Computed properties of Ta3WC4 (R-3m)

The starting structure is that of WTi3C4 (R-3m), with Ti replaced by Ta.

VASP relaxed the cell in PBEsol, with PBE PAW potentials (C, Ta_pv, W_sv), a 520 eV cutoff, Gaussian smearing of 0.1 eV. A copy was also relaxed with the machine-learned potential PET-MAD-S 1.6.

Computing times, on virtual CPUs of a shared server
Method | k-points | One run
PBEsol (VASP) | 13×13×13 | 3.9 min on 2 CPUs
r2SCAN (VASP) | 13×13×13 | 4.5 min on 6 CPUs
PET-MAD-S 1.6 | n/a | under 1 s on 1 CPU
One run is the wall time to compute the 8-atom cell from scratch, at fixed geometry with those k-points, plus any analysis of its bands, orbitals and charges, which differs between methods.

A machine-learned potential finds that this structure, once disturbed, distorts and gains at least 6 meV per atom. The density of states is a broadened average over interpolated bands, and can be 20% or more from the value at the Fermi level itself. The formation energy's elemental references include diamond-cubic C. The k-mesh alone can make changes of about 3% in the density of states, so its trend here is hardly resolved.

Formation energy (eV/atom): PBEsol gives −0.454, PET-MAD-S 1.6 gives −0.493
Volume per atom (Å³): PBEsol gives 10.78, PET-MAD-S 1.6 gives 10.90
Bulk modulus (GPa): PET-MAD-S 1.6 gives 278
Density of states at E_F (states/eV per atom): PBEsol gives 0.34

It has no band gap in PBEsol, and the states at the Fermi level are mainly Ta d and W d.

At 0 K, PET-MAD-S 1.6 finds it unstable, with imaginary vibration in a supercell of 32 atoms (down to 154i cm⁻¹).

The crystal is trigonal (R-3m). Its primitive cell in fractional coordinates:
a, b, c = 3.126, 3.126, 10.353 Å; α, β, γ = 90°, 98.68°, 120°
C 0.7513 0.8757 0.627
C 0.2527 0.6263 0.879
C 0.7473 0.3737 0.121
C 0.2487 0.1243 0.373
Ta 0.4986 0.7493 0.248
Ta 0 0.5 0.5
Ta 0.5014 0.2507 0.752
W 0 0 0